Relaxed structures: CaFe4Sb12

In CaFe4Sb12, every Fe atom was replaced by Cu, Ru or Os. Each began in the structure of CaFe4Sb12, and the atoms and the lattice relaxed within its symmetry.

CaOs4Sb12 (Im-3), relaxed in PBEsol (VASP):
{"group": "Im-3", "cell": {"a": 9.318}, "sites": [["Ca", "2a", 0, 0, 0], ["Os", "8c", 0.25, 0.25, 0.25], ["Sb", "24g", 0, 0.1571, 0.3404]]}

CaOs4Sb12 (Im-3), held on the lattice of CaFe4Sb12, relaxed in PBEsol (VASP):
{"group": "Im-3", "cell": {"a": 9.065}, "sites": [["Ca", "2a", 0, 0, 0], ["Os", "8c", 0.25, 0.25, 0.25], ["Sb", "24g", 0, 0.1561, 0.3423]]}
